Relaxed structures from a DFT study of interstitial B in CdS (P63mc)

They can include metastable forms and reference structures, such as a clean host or a free molecule. Learned potentials proposed many of the starting structures, and made any amorphous part.

A periodic cell (1 B, 48 Cd and 48 S atoms, charge +2, atomic moments summing to 0.6 μB), relaxed in r2SCAN+rVV10:
97
Lattice="0 0 13.4722 12.4308 7.1769 0 0 14.3539 0" pbc="T T T"
Cd 4.133 16.729 0.034
S 1.956 12.651 2.313
S 2.12 5.994 2.501
S 6.142 5.991 2.497
S 8.23 9.485 2.518
S 4.137 9.607 2.537
S 12.372 9.841 2.464
S 10.278 13.12 2.511
S 6.222 13.173 2.49
S 12.353 16.465 2.462
S 8.25 16.737 2.508
S 11.271 20.655 2.492
B 0.605 13.747 2.631
S 4.049 16.645 2.571
Cd 8.244 11.884 3.343
Cd 1.862 1.338 3.406
Cd 4.097 4.703 3.355
Cd 0.002 5.004 3.412
Cd 2.121 8.343 3.367
Cd 6.156 8.349 3.422
Cd 10.393 8.643 3.422
Cd 10.22 15.443 3.42
Cd 6.173 15.525 3.39
Cd 4.339 11.914 3.489
Cd 7.818 4.556 3.563
Cd 12.359 18.51 3.725
S 2.069 1.234 5.909
S 4.193 4.802 5.885
S 8.324 4.833 5.948
S 0.032 4.854 5.926
S 2.091 8.416 5.889
S 6.221 8.386 5.935
S 10.382 8.432 5.914
S 8.283 11.973 5.873
S 6.246 15.605 5.912
S 10.352 15.598 5.926
S 4.153 12.015 5.957
S 0.021 11.931 6.079
Cd 4.158 2.423 6.736
Cd 2.137 6.019 6.727
Cd 6.264 13.216 6.749
Cd 10.345 13.179 6.716
Cd 0.019 2.467 6.767
Cd 6.218 6.011 6.806
Cd 10.384 6.069 6.755
Cd 4.153 9.595 6.752
Cd 8.285 9.604 6.759
Cd 2.102 13.232 6.783
Cd 8.3 16.782 6.813
Cd 0.019 9.474 6.856
S 10.362 13.175 9.244
S 0.018 2.431 9.289
S 4.151 2.4 9.263
S 2.135 6.01 9.254
S 6.251 5.981 9.324
S 10.377 6.022 9.28
S 0.017 9.525 9.347
S 4.163 9.595 9.27
S 8.298 9.577 9.282
S 2.101 13.188 9.306
S 6.264 13.204 9.272
S 8.303 16.81 9.329
Cd 0.034 4.853 10.041
Cd 0.013 11.95 9.988
Cd 2.081 1.241 10.113
Cd 4.165 4.778 10.109
Cd 2.131 8.375 10.129
Cd 6.222 8.389 10.093
Cd 10.38 8.418 10.106
Cd 4.208 11.986 10.051
Cd 8.314 11.968 10.1
Cd 10.336 15.536 10.114
Cd 6.225 15.59 10.101
Cd 8.334 4.836 10.182
S 0.017 11.89 12.541
S 4.166 4.748 12.644
S 0.031 4.853 12.577
S 6.207 8.368 12.629
S 4.223 11.958 12.598
S 8.309 11.952 12.632
S 10.333 15.545 12.643
S 6.208 15.59 12.638
S 2.045 1.207 12.665
S 8.369 4.844 12.742
S 2.114 8.383 12.655
S 10.366 8.411 12.653
Cd 2.103 13.118 13.121
Cd 10.496 20.377 13.335
Cd 2.112 5.983 13.438
Cd 6.215 5.984 13.415
Cd 0.003 9.522 13.391
Cd 8.259 9.571 13.449
Cd 12.42 9.664 13.408
Cd 6.27 13.199 13.415
Cd 10.38 13.151 13.449
Cd 8.286 16.769 13.424
Cd 4.167 9.588 13.468

A periodic cell (1 B, 24 Cd and 24 S atoms, charge +3), relaxed in r2SCAN+rVV10:
49
Lattice="8.2872 0 -6.7361 -4.1436 7.1769 -6.7361 4.1436 7.1769 6.7361" pbc="T T T"
S 4.133 9.255 -10.396
B 4.123 8.614 -8.659
S 2.504 8.373 -7.809
S 5.74 8.358 -7.815
S 4.122 4.701 -7.612
Cd 2.147 5.949 -6.751
Cd 6.123 5.912 -6.78
Cd 6.225 13.124 -6.725
Cd 4.122 9.991 -6.299
S 0.193 9.599 -4.351
S 6.258 5.893 -4.278
S 3.973 2.464 -4.217
S -2.095 5.871 -4.231
S 2.051 5.975 -4.249
S 8.222 9.489 -4.202
S 6.174 13.011 -4.21
S 4.188 9.504 -3.958
Cd 5.853 1.033 -3.697
Cd -1.712 8.233 -3.665
Cd 0.017 4.723 -3.452
Cd 4.141 4.856 -3.41
Cd 8.272 11.887 -3.374
Cd 8.256 4.695 -3.338
Cd 6.26 8.207 -3.307
Cd 10.256 8.234 -3.349
Cd 2.092 8.28 -3.319
Cd 4.121 11.927 -3.209
S -0.023 4.874 -0.883
S 4.165 4.863 -0.893
S -0.061 11.92 -0.892
S 2.101 1.151 -0.818
S 8.232 4.898 -0.829
S 2.013 8.343 -0.815
S 10.309 8.34 -0.775
S 6.128 8.369 -0.806
S 4.153 12.002 -0.719
Cd -0.022 2.428 -0.55
Cd 4.029 2.546 -0.099
Cd 2.071 5.969 0.02
Cd 8.199 9.52 -0.017
Cd 4.092 9.581 0.047
Cd 2.005 13.094 -0.021
Cd 6.171 6.043 0.094
Cd 0.122 9.656 0.077
S 2.018 5.849 2.534
S 6.246 5.928 2.593
S 4.033 9.478 2.597
Cd 4.14 4.783 3.325
Cd 6.131 8.316 3.334

A periodic cell (1 B, 24 Cd and 24 S atoms, charge +1), relaxed in r2SCAN+rVV10:
49
Lattice="8.2872 0 -6.7361 -4.1436 7.1769 -6.7361 4.1436 7.1769 6.7361" pbc="T T T"
Cd 4.237 4.847 -10.086
Cd 2.213 8.453 -10.099
S 4.221 4.827 -7.552
S 2.086 8.361 -7.579
S 6.243 8.374 -7.54
Cd 2.124 6.005 -6.707
Cd 6.31 5.999 -6.683
Cd -2.007 6.061 -6.704
Cd 4.142 9.478 -6.692
Cd 0.076 9.592 -6.685
Cd 3.853 2.563 -6.611
Cd 6.235 12.754 -6.593
S 4.24 2.422 -4.167
S -1.992 6.024 -4.179
S 2.17 6.018 -4.177
S 6.309 6.025 -4.157
S 0.107 9.597 -4.157
S 4.205 9.629 -4.17
S 8.297 9.659 -4.247
S 6.29 13.221 -4.16
S 8.433 2.456 -4.13
Cd 6.261 8.421 -3.37
Cd 0.108 11.994 -3.39
Cd 2.171 1.231 -3.284
Cd 4.238 4.83 -3.343
Cd 8.368 4.832 -3.325
Cd 0.083 4.868 -3.335
Cd -1.954 8.402 -3.33
Cd 2.168 8.4 -3.322
Cd 4.211 12.012 -3.334
S 9.432 7.792 -1.33
S 2.134 1.271 -0.771
S 8.249 4.684 -0.792
S 0.078 4.835 -0.814
S 4.227 4.785 -0.82
S 2.103 8.389 -0.778
S 6.129 8.385 -0.829
S 0.089 12.011 -0.849
S 4.188 12.021 -0.809
B 10.702 8.622 -0.643
Cd 0.013 9.6 -0.061
Cd 2.164 5.969 -0.031
Cd 6.251 6.005 0.047
Cd 4.129 9.654 0.012
Cd 0.073 2.472 0.083
S 2.161 5.967 2.511
S 6.305 6.05 2.567
S 4.275 9.647 2.564
Cd 2.15 8.431 2.85

A periodic cell (1 B, 48 Cd and 48 S atoms, charge +1), relaxed in r2SCAN+rVV10:
97
Lattice="0 0 13.4722 12.4308 7.1769 0 0 14.3539 0" pbc="T T T"
Cd 4.16 2.406 0.003
Cd 2.104 6.002 0.014
Cd 3.972 9.593 0.007
Cd 8.208 16.602 0.006
Cd 0.017 2.433 0.064
Cd 7.876 9.729 0.115
Cd 10.281 19.897 0.122
S 2.101 6.013 2.542
S 6.216 5.991 2.506
S 4.133 9.597 2.53
S 2.067 13.181 2.519
S 6.22 13.15 2.489
S 10.369 13.154 2.518
S 8.295 16.741 2.529
S 4.178 16.762 2.531
S 12.422 16.762 2.498
S 0.059 2.436 2.596
S 10.349 6.012 2.561
S 8.304 9.553 2.556
Cd 6.185 8.368 3.35
Cd 8.289 11.98 3.345
Cd 0.027 4.84 3.38
Cd 4.156 4.792 3.376
Cd 8.258 4.777 3.357
Cd 2.062 8.404 3.371
Cd 10.428 8.42 3.406
Cd 0.016 11.963 3.354
Cd 4.14 11.994 3.356
Cd 6.228 15.533 3.361
Cd 10.369 15.543 3.355
Cd 2.124 15.561 3.37
S 4.133 4.79 5.907
S 8.233 4.771 5.884
S 2.042 8.379 5.902
S 6.173 8.36 5.878
S 0.01 11.954 5.884
S 4.125 11.965 5.888
S 8.277 11.997 5.877
S 12.421 11.982 5.91
S 2.085 15.537 5.905
S 6.19 15.537 5.892
S 10.343 15.547 5.888
S 10.35 8.38 5.954
Cd 8.219 9.605 6.636
Cd 10.334 20.278 6.635
Cd 0.048 2.416 6.697
Cd 4.14 2.402 6.734
Cd 2.067 5.991 6.727
Cd 4.115 9.576 6.704
Cd 2.065 13.153 6.747
Cd 6.19 13.152 6.73
Cd 10.351 13.166 6.74
Cd 8.264 16.727 6.7
Cd 12.401 16.745 6.731
Cd 6.189 5.989 6.754
S 4.098 9.578 9.237
S 8.188 9.601 9.186
S 8.259 16.711 9.236
S 10.329 20.245 9.188
S 0.015 2.412 9.261
S 4.113 2.4 9.264
S 2.06 5.969 9.257
S 6.208 5.989 9.286
S 6.184 13.14 9.261
S 10.354 13.146 9.273
S 2.049 13.174 9.277
S 12.395 16.741 9.262
Cd 10.32 8.358 9.476
Cd 2.07 1.195 10.132
Cd 4.129 4.787 10.089
Cd 2.042 8.361 10.052
Cd 6.145 8.385 10.079
Cd 4.111 11.956 10.087
Cd 8.271 11.976 10.06
Cd 12.425 11.982 10.126
Cd 6.177 15.539 10.055
Cd 10.331 15.542 10.089
Cd 8.251 19.084 10.07
Cd 12.426 19.129 10.064
S 9.357 7.792 12.116
S 0.048 4.807 12.648
S 4.129 4.778 12.616
S 1.992 8.359 12.585
S 6.025 8.366 12.622
S 0.002 11.988 12.607
S 4.098 11.96 12.617
S 8.311 11.962 12.604
S 6.153 15.49 12.586
S 10.327 15.537 12.619
S 8.176 18.99 12.615
S 2.081 1.244 12.654
B 10.66 8.582 12.766
Cd 6.19 13.122 13.424
Cd 12.393 16.75 13.434
Cd 6.179 5.968 13.453
Cd 2.072 13.219 13.464
Cd 10.406 13.152 13.461

A periodic cell (1 B, 24 Cd and 24 S atoms, charge +1), relaxed in r2SCAN+rVV10:
49
Lattice="8.2872 0 -6.7361 -4.1436 7.1769 -6.7361 4.1436 7.1769 6.7361" pbc="T T T"
Cd 6.202 8.349 -10.109
S 4.149 4.766 -7.689
S 2.087 8.379 -7.676
S 6.216 8.372 -7.592
Cd 6.227 5.946 -6.916
Cd 2.089 5.968 -6.89
Cd 8.278 2.394 -6.724
Cd 4.139 9.517 -6.733
Cd 0.029 9.165 -6.554
S 4.148 2.338 -4.396
S 2.096 5.998 -4.37
S 6.274 5.967 -4.393
S -2.036 5.987 -4.251
S 6.226 13.15 -4.254
S 8.304 2.4 -4.211
S 4.158 9.55 -4.217
S 8.316 9.554 -4.249
S 0.035 9.532 -4.093
Cd 4.188 4.752 -3.661
Cd 6.202 1.202 -3.495
Cd 0.068 4.801 -3.503
Cd 6.244 8.317 -3.506
Cd 8.314 11.959 -3.482
Cd 2.13 1.261 -3.364
Cd 8.227 4.778 -3.368
Cd 2.135 8.303 -3.373
Cd 4.209 11.925 -3.373
Cd 0.017 11.964 -3.332
B 4.177 4.765 -1.482
S 0.025 4.736 -0.951
S 6.199 8.341 -0.953
S 10.396 8.353 -0.865
S 4.147 11.921 -0.855
S 2.062 1.196 -0.838
S 8.289 4.74 -0.84
S 2.098 8.364 -0.843
S 0.011 11.947 -0.83
Cd 8.289 9.549 -0.182
Cd 10.37 5.963 -0.048
Cd 4.184 9.544 -0.006
Cd 0.007 9.556 -0.042
Cd 2.088 13.135 -0.046
S 4.144 4.791 0.188
Cd 1.722 6.137 0.172
Cd 6.578 6.192 0.199
S 4.188 9.56 2.511
S 2.049 5.987 2.64
S 6.268 6.004 2.655
Cd 2.108 8.419 3.353

A periodic cell (1 B, 48 Cd and 48 S atoms, charge +1), relaxed in r2SCAN+rVV10:
97
Lattice="0 0 13.4722 12.4308 7.1769 0 0 14.3539 0" pbc="T T T"
S 4.134 4.794 0.206
Cd 1.685 6.198 0.205
Cd 6.591 6.198 0.207
Cd 4.14 16.319 0.205
S 0.001 2.395 2.497
S 0 9.582 2.475
S 4.146 9.576 2.494
S 8.295 9.577 2.479
S 2.071 13.154 2.473
S 6.219 13.155 2.481
S 10.356 13.165 2.481
S 8.295 16.748 2.493
S 10.37 20.338 2.471
S 2.029 6.013 2.669
S 6.264 6.007 2.671
S 4.147 16.698 2.67
Cd 10.355 8.368 3.32
Cd 0.003 11.968 3.328
Cd 4.143 11.974 3.32
Cd 8.29 11.965 3.318
Cd 10.374 15.553 3.321
Cd 4.144 4.788 3.415
Cd 2.066 8.456 3.383
Cd 6.224 8.452 3.382
Cd 12.365 11.935 3.388
Cd 2.013 15.505 3.38
Cd 6.283 15.511 3.385
Cd 8.364 19.11 3.381
S 2.032 1.175 5.893
S 4.146 4.786 5.915
S 2.078 8.421 5.896
S 6.213 8.423 5.894
S 10.354 8.369 5.851
S 12.396 11.936 5.9
S 0.004 11.964 5.854
S 4.145 11.97 5.85
S 8.291 11.961 5.85
S 6.263 15.53 5.897
S 10.368 15.548 5.852
S 8.332 19.112 5.894
Cd 2.035 6.007 6.598
Cd 6.261 6.006 6.583
Cd 4.147 16.699 6.586
Cd 10.384 5.995 6.707
Cd 4.145 9.603 6.739
Cd 8.31 9.584 6.702
Cd 12.406 9.552 6.735
Cd 2.076 13.135 6.706
Cd 6.22 13.131 6.698
Cd 10.337 13.17 6.7
Cd 8.319 16.732 6.741
Cd 12.413 16.76 6.702
S 2.051 5.993 9.124
S 6.256 6.003 9.11
S 4.151 16.703 9.111
S 10.368 5.989 9.238
S 8.302 9.57 9.233
S 6.218 13.147 9.23
S 2.087 13.15 9.237
S 10.357 13.162 9.231
S 12.429 16.738 9.233
S 0.007 2.393 9.265
S 4.15 9.566 9.267
S 8.291 16.747 9.27
Cd 4.161 4.777 9.821
Cd 0.019 4.806 10.011
Cd 8.271 4.809 10.02
Cd 2.07 8.342 10.02
Cd 6.233 8.349 10.013
Cd 0.008 11.956 10.03
Cd 8.292 11.96 10.038
Cd 6.195 15.548 10.011
Cd 2.106 15.556 10.021
Cd 10.364 8.375 10.071
Cd 4.155 11.961 10.07
Cd 10.364 15.545 10.069
B 4.158 4.776 12.019
S 2.053 1.205 12.581
S 2.088 8.381 12.58
S 6.201 8.382 12.578
S 10.34 8.367 12.607
S 12.422 11.944 12.576
S 4.143 11.977 12.606
S 8.28 11.964 12.578
S 10.372 15.537 12.606
S 6.226 15.56 12.576
S 8.284 19.118 12.58
S 12.429 19.135 12.569
Cd 0.003 9.585 13.412
Cd 4.147 9.595 13.442
Cd 8.279 9.593 13.417
Cd 12.403 9.557 13.445
Cd 2.049 13.15 13.41
Cd 10.337 13.141 13.419
Cd 6.229 13.155 13.418
Cd 8.307 16.727 13.441
Cd 10.372 20.32 13.408

A periodic cell (1 B, 24 Cd and 24 S atoms, charge +1), relaxed in r2SCAN+rVV10:
49
Lattice="8.2872 0 -6.7361 -4.1436 7.1769 -6.7361 4.1436 7.1769 6.7361" pbc="T T T"
Cd 4.184 5.241 -9.882
S 6.125 8.296 -7.812
S 2.061 8.358 -7.613
S 4.139 4.822 -7.426
Cd 4.159 9.544 -6.862
Cd 4.127 2.386 -6.687
Cd 2.007 5.999 -6.723
Cd 6.248 6.036 -6.725
Cd 6.247 13.082 -6.722
B 8.181 9.511 -4.84
S -2.045 5.942 -4.321
S 0.034 9.578 -4.322
S 4.204 9.605 -4.309
S 4.166 2.424 -4.183
S 8.291 2.436 -4.219
S 2.083 5.984 -4.207
S 6.277 6.013 -4.2
S 6.214 13.162 -4.194
Cd -2.041 8.369 -3.596
Cd 2.111 8.405 -3.515
Cd 2.111 1.213 -3.398
Cd 6.235 1.224 -3.405
Cd 0.014 4.827 -3.354
Cd 4.176 4.819 -3.409
Cd 8.341 4.803 -3.351
Cd 4.149 11.953 -3.358
Cd 5.934 8.243 -3.175
S 8.382 9.626 -3.191
S 2.075 8.386 -0.988
S -0.037 11.945 -0.989
S 2.042 1.178 -0.869
S 4.143 4.797 -0.88
S -0.015 4.8 -0.84
S 8.294 4.792 -0.836
S 4.134 11.934 -0.843
S 10.38 8.34 -0.696
S 6.166 8.36 -0.702
Cd -0.095 9.5 -0.29
Cd 4.127 2.389 -0.117
Cd 2.073 6.025 -0.12
Cd 2.018 13.109 -0.133
Cd 0.03 2.427 0.003
Cd 6.21 5.926 0.014
Cd 4.051 9.564 0.015
S 2.069 5.999 2.433
S 6.25 5.995 2.533
S 4.169 9.611 2.54
Cd 4.152 4.779 3.222
Cd 2.474 8.147 3.587

A periodic cell (1 B, 48 Cd and 48 S atoms, charge +1), relaxed in r2SCAN+rVV10:
97
Lattice="0 0 13.4722 12.4308 7.1769 0 0 14.3539 0" pbc="T T T"
Cd 0.072 2.415 0.022
Cd 8.295 9.567 0.042
Cd 6.15 13.197 0.016
Cd 10.416 13.194 0.022
Cd 10.361 20.259 0.021
S 0.034 2.412 2.532
S 4.143 2.391 2.476
S 6.221 5.925 2.497
S 2.08 5.977 2.475
S -0.001 9.561 2.483
S 4.096 9.595 2.501
S 8.287 9.561 2.54
S 2.068 13.159 2.478
S 6.176 13.171 2.529
S 10.399 13.168 2.532
S 8.29 16.737 2.481
S 10.358 20.287 2.532
Cd 6.162 8.34 3.186
Cd 10.394 8.347 3.237
Cd 8.287 11.996 3.228
Cd 4.132 4.775 3.325
Cd 2.052 8.354 3.322
Cd 0.026 11.94 3.324
Cd 2.096 15.535 3.33
Cd 6.215 15.573 3.325
Cd 10.362 15.57 3.332
Cd 0.03 4.796 3.364
Cd 4.116 11.968 3.362
Cd 8.285 19.107 3.359
S 6.135 8.323 5.708
S 10.362 8.355 5.763
S 8.284 11.973 5.758
S 4.123 4.776 5.855
S 8.282 4.782 5.889
S 2.05 8.362 5.854
S 0 11.95 5.858
S 4.138 11.952 5.89
S 12.424 11.959 5.893
S 2.056 15.531 5.861
S 10.345 15.549 5.862
S 6.217 15.553 5.856
Cd 8.221 9.534 6.444
Cd 6.195 5.987 6.635
Cd 10.367 6 6.639
Cd 4.141 9.538 6.639
Cd 12.395 9.546 6.645
Cd 6.242 13.146 6.637
Cd 10.328 13.148 6.649
Cd 2.066 5.984 6.698
Cd 2.061 13.145 6.699
Cd 4.131 16.73 6.654
Cd 8.282 16.743 6.7
Cd 12.416 16.738 6.67
B 8.214 9.521 8.643
S 0.016 2.414 9.207
S 4.158 2.406 9.194
S 2.09 5.989 9.233
S 6.248 5.986 9.196
S 0.023 9.572 9.21
S 4.162 9.587 9.2
S 2.062 13.171 9.236
S 6.206 13.156 9.202
S 10.387 13.162 9.213
S 8.303 16.731 9.236
S 10.359 20.321 9.204
Cd 2.106 1.221 10.043
Cd 4.166 4.782 10.033
Cd 2.08 8.386 10.043
Cd 6.205 15.564 10.042
Cd 0.026 4.8 10.08
Cd 0.009 11.94 10.056
Cd 4.128 11.976 10.062
Cd 10.401 15.567 10.056
Cd 8.298 19.116 10.064
Cd 10.766 8.146 10.309
Cd 5.893 8.184 10.285
S 8.352 9.6 10.297
Cd 8.293 12.417 10.306
S 4.135 4.776 12.568
S 2.063 8.362 12.577
S 0.002 11.95 12.591
S 4.141 11.96 12.588
S 12.428 11.953 12.605
S 2.076 15.545 12.579
S 6.207 15.552 12.579
S 10.358 15.551 12.589
S 8.288 19.132 12.591
S 10.407 8.342 12.771
S 6.182 8.35 12.755
S 8.282 12.01 12.77
Cd 4.139 2.393 13.424
Cd 2.077 5.976 13.418
Cd 0.001 9.561 13.424
Cd 2.065 13.157 13.421
Cd 8.276 16.735 13.425
Cd 6.205 5.906 13.453
Cd 4.077 9.594 13.459

A periodic cell (1 B, 24 Cd and 24 S atoms, atomic moments summing to 0.6 μB), relaxed in r2SCAN+rVV10:
49
Lattice="8.2872 0 -6.7361 -4.1436 7.1769 -6.7361 4.1436 7.1769 6.7361" pbc="T T T"
Cd 4.241 4.829 -10.103
S 4.124 4.763 -7.578
S 2.125 8.376 -7.575
S 6.206 8.443 -7.579
Cd 6.113 6.061 -6.806
Cd 4.213 2.392 -6.691
Cd 2.086 5.969 -6.742
Cd 4.155 9.637 -6.698
Cd 6.277 13.176 -6.716
Cd -0.013 9.161 -6.575
S 6.478 6.131 -4.318
S 4.235 2.483 -4.171
S 8.361 2.451 -4.198
S -1.955 6.005 -4.164
S 2.217 5.994 -4.215
S 4.219 9.601 -4.167
S 8.389 9.626 -4.205
S 6.304 13.193 -4.18
S 0.101 9.58 -4.12
Cd 4.442 4.935 -3.459
Cd 6.284 1.242 -3.392
Cd 0.154 4.819 -3.353
Cd -2.022 8.408 -3.367
Cd 0.161 12.022 -3.399
Cd 4.218 12.005 -3.366
Cd 2.188 1.254 -3.323
Cd 8.388 4.815 -3.296
Cd 2.182 8.353 -3.34
Cd 6.317 8.452 -3.332
B 4.478 4.97 -1.131
S 3.011 4.094 -0.874
S -0.006 11.916 -0.864
S 2.007 0.982 -0.8
S -0.163 4.803 -0.841
S 8.344 4.835 -0.782
S 2.129 8.373 -0.798
S 6.307 8.406 -0.813
S 10.414 8.387 -0.803
S 4.176 11.928 -0.827
Cd 6.152 5.96 -0.062
Cd 0.056 2.413 0.001
Cd 4.236 9.545 0.036
Cd 0.021 9.554 0.002
Cd 2.064 12.981 0.057
Cd 1.758 6.11 0.185
S 6.337 6.057 2.494
S 2.18 6.032 2.633
S 4.246 9.601 2.569
Cd 2.159 8.447 3.409

A periodic cell (1 B, 48 Cd and 48 S atoms, atomic moments summing to 0.6 μB), relaxed in r2SCAN+rVV10:
97
Lattice="0 0 13.4722 12.4308 7.1769 0 0 14.3539 0" pbc="T T T"
Cd 1.972 12.933 0.042
Cd 10.124 13.176 0.046
Cd 1.658 6.092 0.151
Cd 4.042 16.308 0.151
S 6.249 5.991 2.44
S 0.025 2.392 2.499
S 0.012 9.555 2.518
S 4.152 9.56 2.505
S 8.325 9.576 2.522
S 6.214 13.155 2.517
S 8.29 16.742 2.507
S 10.401 20.345 2.52
S 2.055 5.994 2.606
S 2.082 13.127 2.562
S 10.347 13.167 2.562
S 4.151 16.709 2.604
Cd 4.194 4.803 3.287
Cd 8.308 4.796 3.291
Cd 6.239 8.369 3.293
Cd 2.088 8.405 3.396
Cd 10.392 8.379 3.355
Cd 0.003 11.936 3.384
Cd 4.166 11.937 3.377
Cd 12.404 11.932 3.384
Cd 8.274 11.956 3.376
Cd 2.045 15.52 3.396
Cd 6.254 15.532 3.398
Cd 10.362 15.572 3.376
S 4.174 4.793 5.837
S 6.238 8.415 5.829
S 8.343 19.13 5.827
S 0.011 4.773 5.914
S 2.098 8.386 5.922
S 10.395 8.383 5.891
S 0.021 11.957 5.912
S 4.167 11.954 5.908
S 8.308 11.967 5.906
S 2.073 15.549 5.921
S 6.249 15.547 5.925
S 10.379 15.558 5.907
Cd 6.271 6.006 6.571
Cd 4.161 2.405 6.695
Cd 2.098 5.973 6.69
Cd 10.373 5.991 6.713
Cd 0.017 9.568 6.749
Cd 8.311 9.563 6.704
Cd 6.236 13.149 6.745
Cd 2.094 13.151 6.733
Cd 10.379 13.163 6.734
Cd 8.314 16.771 6.739
Cd 0.016 2.396 6.783
Cd 4.182 9.565 6.751
S 6.417 6.09 9.091
S 4.163 2.457 9.23
S 2.143 5.954 9.225
S 8.338 9.604 9.235
S 10.423 20.35 9.242
S 0.044 2.41 9.31
S 0.025 9.567 9.279
S 4.173 9.559 9.281
S 2.118 13.19 9.264
S 6.235 13.162 9.277
S 10.415 13.172 9.264
S 8.3 16.765 9.273
Cd 4.375 4.913 9.961
Cd 6.199 15.573 10.044
Cd 2.137 1.237 10.131
Cd 0.072 4.81 10.119
Cd 2.092 8.332 10.052
Cd 6.279 8.405 10.098
Cd 10.384 8.383 10.074
Cd 0.06 11.977 10.069
Cd 4.162 11.957 10.093
Cd 8.339 11.989 10.069
Cd 10.369 15.56 10.093
Cd 8.352 19.163 10.099
B 4.401 4.935 12.306
S 2.935 4.071 12.559
S 8.303 4.818 12.622
S 2.068 8.333 12.608
S 6.26 8.371 12.621
S 10.359 8.359 12.607
S 4.097 11.902 12.628
S 8.164 11.928 12.598
S 12.156 11.966 12.64
S 1.938 15.297 12.646
S 6.186 15.548 12.604
S 10.29 15.532 12.628
S 12.348 19.028 12.597
Cd 6.099 5.918 13.331
Cd -0.001 2.389 13.426
Cd 4.174 9.506 13.441
Cd 8.248 16.795 13.442
Cd 10.369 5.988 13.461
Cd 8.316 9.558 13.463
Cd 6.134 13.147 13.452
Cd 12.392 16.662 13.453

A periodic cell (48 Cd and 48 S atoms), relaxed in r2SCAN+rVV10:
96
Lattice="0 0 13.4722 12.4308 7.1769 0 0 14.3539 0" pbc="T T T"
S 4.138 2.389 2.531
S 2.065 5.978 2.532
S 6.206 5.976 2.53
S 10.345 5.976 2.532
S 4.138 9.567 2.529
S 8.276 9.561 2.533
S 12.421 9.565 2.533
S 2.061 13.152 2.53
S 6.206 13.154 2.534
S 10.348 13.153 2.529
S 8.283 16.745 2.53
S 12.422 16.741 2.534
Cd 4.141 4.784 3.368
Cd 8.277 4.78 3.367
Cd 2.068 8.374 3.361
Cd 6.205 8.367 3.366
Cd 10.348 8.367 3.363
Cd 4.133 11.96 3.361
Cd 8.277 11.955 3.36
Cd 12.418 11.961 3.363
Cd 2.064 15.542 3.36
Cd 6.215 15.547 3.361
Cd 10.352 15.542 3.361
Cd 12.418 19.134 3.359
S 4.139 4.784 5.902
S 8.283 4.79 5.901
S 2.072 8.377 5.899
S 6.214 8.37 5.901
S 10.361 8.375 5.9
S 4.142 11.963 5.898
S 8.282 11.963 5.897
S 12.428 11.969 5.903
S 2.074 15.547 5.902
S 6.218 15.552 5.9
S 10.356 15.552 5.899
S 12.427 19.136 5.896
Cd 0.007 2.398 6.727
Cd 4.145 2.392 6.737
Cd 2.071 5.986 6.736
Cd 6.209 5.979 6.741
Cd 10.358 5.981 6.725
Cd -0.001 9.569 6.729
Cd 4.144 9.571 6.727
Cd 8.287 9.57 6.72
Cd 2.068 13.154 6.73
Cd 6.213 13.161 6.73
Cd 10.352 13.16 6.731
Cd 8.287 16.751 6.729
S 0 2.393 9.268
S 2.064 5.986 9.274
S 6.214 5.982 9.271
S 4.145 9.57 9.267
S 8.289 9.574 9.263
S 2.067 13.144 9.27
S 6.211 13.158 9.269
S 10.344 13.162 9.272
S 4.143 16.741 9.274
S 8.288 16.749 9.268
S 12.428 16.744 9.268
S 10.363 20.334 9.266
Cd 4.138 4.784 10.092
Cd 2.073 8.38 10.099
Cd 6.22 8.383 10.097
Cd 10.358 8.373 10.099
Cd 4.144 11.958 10.107
Cd 8.276 11.962 10.111
Cd 12.416 11.967 10.085
Cd 2.069 15.536 10.084
Cd 6.221 15.55 10.099
Cd 10.357 15.554 10.108
Cd 8.295 19.139 10.099
Cd 12.425 19.129 10.112
S 2.055 1.196 12.63
S 4.121 4.773 12.632
S 8.265 4.773 12.636
S 2.049 8.375 12.638
S 6.191 8.362 12.635
S 10.328 8.357 12.636
S 12.421 11.949 12.63
S 4.131 11.954 12.641
S 8.282 11.953 12.645
S 6.205 15.533 12.638
S 10.344 15.545 12.642
S 12.42 19.14 12.645
Cd 2.058 5.984 13.465
Cd 6.188 5.966 13.468
Cd 4.125 9.563 13.465
Cd 8.258 9.561 13.468
Cd 12.397 9.55 13.467
Cd 6.209 13.138 13.47
Cd 10.368 13.145 13.458
Cd 2.064 13.174 13.461
Cd 4.139 16.735 13.464
Cd 8.271 16.737 13.465
Cd 12.408 16.752 13.47
Cd 10.337 20.317 13.466

A periodic cell (1 B, 24 Cd and 24 S atoms, charge +3), relaxed in HSE06:
49
Lattice="8.2872 0 -6.7361 -4.1436 7.1769 -6.7361 4.1436 7.1769 6.7361" pbc="T T T"
B 4.161 7.187 -11.069
S 4.132 4.754 -7.505
S 2.048 8.382 -7.511
S 6.241 8.379 -7.517
Cd 2.065 5.978 -6.768
Cd 6.2 5.98 -6.768
Cd 4.144 9.556 -6.776
S 8.303 1.846 -4.264
S -2.537 6.272 -4.267
S 6.718 13.446 -4.272
S 4.023 2.477 -4.237
S 6.194 5.943 -4.234
S 2.039 6.034 -4.234
S 8.297 9.425 -4.234
S 4.214 9.578 -4.241
S 0.16 9.658 -4.238
Cd 4.106 4.85 -3.365
Cd 6.2 8.32 -3.357
Cd 2.163 8.385 -3.359
Cd 5.91 1.376 -3.2
Cd 0.364 4.583 -3.192
Cd 8.288 5.2 -3.199
Cd -1.733 8.569 -3.201
Cd 8.308 11.611 -3.196
Cd 3.779 11.747 -3.195
S 2.083 1.223 -0.855
S 4.131 4.795 -0.855
S 2.088 8.362 -0.851
S 10.321 8.361 -0.857
S 0.017 11.928 -0.856
S -0.007 4.759 -0.766
S 8.298 4.791 -0.771
S 6.196 8.351 -0.849
S 4.118 11.958 -0.768
Cd -0.029 2.339 -0.129
Cd 10.406 5.975 -0.128
Cd 2.039 13.194 -0.133
Cd 4.115 2.434 -0.01
Cd 2.088 5.993 -0.02
Cd 6.178 5.978 -0.018
Cd 4.147 9.529 -0.008
Cd 8.252 9.512 -0.013
Cd 0.054 9.56 -0.008
S 2.105 5.928 2.511
S 6.253 6.038 2.513
S 4.096 9.57 2.522
Cd 4.195 4.842 3.364
Cd 2.099 8.309 3.361
Cd 6.17 8.394 3.365
